Trigonal CuAl2GeO6 from first principles

CuAl2GeO6 was modelled from ZnGa2GeO6 (P-3m1; itself made from InGaO3 by substitution) by replacing Ga by Al, then replacing Zn by Cu.

How was it computed?
VASP relaxed the cell in r2SCAN+D3(BJ), with PBE PAW potentials (O, Al, Cu, Ge_d), a 520 eV cutoff, Gaussian smearing of 0.1 eV. That geometry also served for LDA (Quantum ESPRESSO). A copy was also relaxed with rev-vdW-DF2 (VASP).

Computing times, on virtual CPUs of a shared Intel Xeon server
Method | k-points | One run
r2SCAN+D3(BJ) (VASP) | 11×11×2 | not given
rev-vdW-DF2 (VASP) | 11×11×2 | not given
LDA (Quantum ESPRESSO) | 11×11×2 | 3.8 min on 4 CPUs
MS2 (GPAW) | 11×11×2 | not given
HSE06+D3(BJ) (VASP) | 6×6×1 | not given
One run is the wall time to compute the 10-atom cell from scratch, at fixed geometry with those k-points, plus any analysis of its bands, orbitals and charges, which differs between methods.

Optical values are for the mean permittivity over polarisations, from direct transitions, broadened by 0.1 eV or more, and lack excitons, local fields and phonons. They have a k-mesh of their own (16×16×4), which can leave them a few per cent off. Free electrons have Gaussian fillings of 0.2 eV here, and an assumed damping of 0.1 eV. In tests on transparent crystals, the index at 589 nm was typically 11% too high in PBEsol and 6% too high in r2SCAN. In tests on known metals, the reflectance of orange or red light was typically 5 points off, but up to 30 in coloured ones such as copper and gold. Where d or f shells are partly filled, semilocal DFT can put their empty levels several eV too low, or make an insulator a metal, and the spectrum is then far off. In tests on known crystals, the index and extinction at 193 nm were typically 0.1 off, and at times 0.6. The spins were started parallel, and another order may lie lower.

Where are the atoms?
The crystal is trigonal (P-3m1). Its primitive cell in extended XYZ format, in Å:
10
Lattice="2.9705 0 0 -1.4853 2.5726 0 0 0 13.5073" pbc="T T T"
O 0 1.715 5.632
O 1.485 0.858 12.574
O 1.485 0.858 7.875
O 0 1.715 0.933
O 0 0 3.385
O 0 0 10.122
Cu 0 0 6.754
Al 1.485 0.858 9.591
Al 0 1.715 3.917
Ge 0 0 0

What does the calculation predict?
Property | Method and value
Formation energy (eV/atom) | r2SCAN+D3(BJ) gives −2.179, rev-vdW-DF2 gives −2.098
Spin moment per atom (μB) | r2SCAN+D3(BJ) gives 0.11, rev-vdW-DF2 gives 0.11, LDA gives 0.00
Volume per atom (Å³) | r2SCAN+D3(BJ) gives 10.32, rev-vdW-DF2 gives 10.63
Reflectance at 589 nm (%) | r2SCAN+D3(BJ) gives 10.5, rev-vdW-DF2 gives 7.9
Refractive index at 589 nm | r2SCAN+D3(BJ) gives 1.94, rev-vdW-DF2 gives 1.72
Extinction coefficient at 193 nm | r2SCAN+D3(BJ) gives 0.35, rev-vdW-DF2 gives 0.30

It has no band gap in r2SCAN+D3(BJ), and the states at the Fermi level are mainly Cu d and O p.